Relaxed structures: NbMo3

In NbMo3, every Mo atom was replaced by Ta or W. Each began in the structure of NbMo3, and the atoms and the lattice relaxed within its symmetry.

NbMo3 (P4/mmm), relaxed in vdW-DF2 (SIESTA):
{"group": "P4/mmm", "cell": {"a": 4.61, "c": 3.264}, "sites": [["Mo", "1d", 0.5, 0.5, 0.5], ["Mo", "2f", 0, 0.5, 0], ["Nb", "1b", 0, 0, 0.5]]}

NbTa3 (P4/mmm), relaxed in vdW-DF2 (SIESTA):
{"group": "P4/mmm", "cell": {"a": 4.768, "c": 3.369}, "sites": [["Nb", "1b", 0, 0, 0.5], ["Ta", "1d", 0.5, 0.5, 0.5], ["Ta", "2f", 0, 0.5, 0]]}

NbW3 (P4/mmm), relaxed in vdW-DF2 (SIESTA):
{"group": "P4/mmm", "cell": {"a": 4.621, "c": 3.267}, "sites": [["Nb", "1b", 0, 0, 0.5], ["W", "1d", 0.5, 0.5, 0.5], ["W", "2f", 0, 0.5, 0]]}

NbTa3 (P4/mmm), held on the lattice of NbMo3, relaxed in r2SCAN (our DFT code):
{"group": "P4/mmm", "cell": {"a": 4.501, "c": 3.187}, "sites": [["Nb", "1b", 0, 0, 0.5], ["Ta", "1d", 0.5, 0.5, 0.5], ["Ta", "2f", 0, 0.5, 0]]}

NbTa3 (P4/mmm), held on the lattice of NbMo3, relaxed in vdW-DF2 (SIESTA):
{"group": "P4/mmm", "cell": {"a": 4.61, "c": 3.264}, "sites": [["Nb", "1b", 0, 0, 0.5], ["Ta", "1d", 0.5, 0.5, 0.5], ["Ta", "2f", 0, 0.5, 0]]}
